Computed properties of ScNbGa2 (P4/mmm)

ScNbGa2 was derived from ScNbGe2 (Pmm2; itself made from TiSi by substitution) by replacing Ge by Ga.

Method
VASP relaxed the cell in PBEsol, with PBE PAW potentials (Sc_sv, Ga_d, Nb_sv), a 500 eV cutoff, Gaussian smearing of 0.1 eV. That geometry also served for rSCAN (GPAW). A copy was also relaxed with the machine-learned potential PET-OMat-S.

Computing times, on virtual CPUs of a shared server
Method | k-points | One run
PBEsol (VASP) | 5×13×13 | not given
rSCAN (GPAW) | 5×13×13 | 2.6 min on 2 CPUs
PET-OMat-S | n/a | under 1 s on 1 CPU
One run is the wall time to compute the 4-atom cell from scratch, at fixed geometry with those k-points, plus any analysis of its bands, orbitals and charges, which differs between methods.

The cell's proportions changed by 29% as it relaxed. The density of states is a broadened average over interpolated bands, and can be 20% or more from the value at the Fermi level itself. The Fermi velocity is from interpolated bands, which at times puts it 10 to 20% too low.

Structure
The crystal is tetragonal (P4/mmm). Its primitive cell in JSON:
{"lattice_angstrom": [[0.0, -8.0809, 0.0], [2.0396, 0.0, 2.0395], [-2.0396, 0.0, 2.0395]], "species": ["Sc", "Ga", "Ga", "Nb"], "fractional": [[0.0, 0.0507, 0.0507], [0.2561, 0.5508, 0.5508], [0.7439, 0.5508, 0.5508], [0.5, 0.0507, 0.0507]]}

Properties
Property | PBEsol | PET-OMat-S | rSCAN
Formation energy (eV/atom) | −0.437 | −0.398 | n/a
Volume per atom (Å³) | 16.81 | 17.55 | n/a
Bulk modulus (GPa) | n/a | 121 | n/a
Density of states at E_F (states/eV per atom) | 0.68 | n/a | 0.60
Mean Fermi velocity (10⁵ m/s) | 2.9 | n/a | 3.0

It has no band gap in PBEsol, and the states at the Fermi level are mainly Sc d and Nb d.

Stability
At 0 K, PET-OMat-S finds no imaginary vibration in a supercell of 64 atoms.